Crystal record: YRh2Zn3 (P6/mmm)

This crystal was derived from YNi2Zn3 (P6/mmm) by replacing Ni by Rh.

Method
The DFT code relaxed the cell in r2SCAN, with the DFT code's soft PAW datasets, plane waves to 500 eV, Gaussian smearing of 0.1 eV. A copy was also relaxed with the hybrid HSE06.

Computing times, on virtual CPUs of a shared AMD EPYC server
Method | k-points | One run
r2SCAN | 9×9×9 | 37 s on 1 CPU
r2SCAN+rVV10 | 9×9×9 | 29 s on 1 CPU
HISS | 7×7×7 | 44 s on 4 CPUs
HSE06 | 7×7×7 | 41 s on 4 CPUs
PBEsol+DMFT (w2dynamics) | 12×12×12 | not given
One run is the wall time to compute the 6-atom cell from scratch, at fixed geometry with those k-points, plus any analysis of its bands, orbitals and charges, which differs between methods. DMFT's k-points and times are for primitive cells, which can have fewer atoms, and one run covers its bands and all the iterations of its loop.

The plasma energy is the unscreened one, from the bands' slopes on the Fermi surface, which was sampled on a fine grid of its own, and not on the k-mesh. It is not the plasmon's energy, which is shifted by transitions between bands. Among metals that have been measured, Drude fits to optical data mostly come within 10% of such values for simple and noble metals. They are up to about 40% lower for transition metals and their compounds, and lower still for strongly correlated ones. The mean over directions is a root mean square. The resistivity is only the part that phonons cause in a perfect, ordered crystal, by the Boltzmann equation with harmonic phonons and no thermal expansion. In tests, half of 74 compounds measured 1.1 to 2 times r2SCAN's value, or 1.2 to 2.1 times PBEsol's, in part from their defects. A quarter measured more, carbides often several times as much, and a few about a third less than was computed. The mean over directions is the inverse of the mean conductivity, and is near a polycrystal's value. HSE06 tends to make a metal's bands too wide and its moments too large, so a GGA is often nearer to measurement.

Properties
Property | r2SCAN | HSE06
Formation energy (eV/atom) | −0.595 | −0.663
Volume per atom (Å³) | 16.49 | 16.75
Resistivity from phonons at 300 K (mean over directions), in μΩ cm | 16.1 | n/a
Drude plasma energy (mean over directions), in eV | 4.92 | n/a

It has no band gap in r2SCAN. It has none in HISS or HSE06 either. Dynamical mean-field theory (PBEsol+DMFT in w2dynamics; U = 4.5 eV and J = 0.67 eV on Rh d) describes the paramagnet at 600 K. Such results depend on U and J. The paramagnet is a Fermi liquid. It has a mass enhancement of 1.1 and no large unscreened d moment.

Stability
At 0 K, r2SCAN finds no imaginary vibration in a supercell of 72 atoms.

Structure
data_YRh2Zn3
_symmetry_space_group_name_H-M 'P6/mmm'
_symmetry_Int_Tables_number 191
_cell_length_a 5.25
_cell_length_b 5.25
_cell_length_c 4.145
_cell_angle_alpha 90
_cell_angle_beta 90
_cell_angle_gamma 120
loop_
_atom_site_label
_atom_site_fract_x
_atom_site_fract_y
_atom_site_fract_z
Rh1 0.3333 0.6667 0
Zn1 0 0.5 0.5
Y1 0 0 0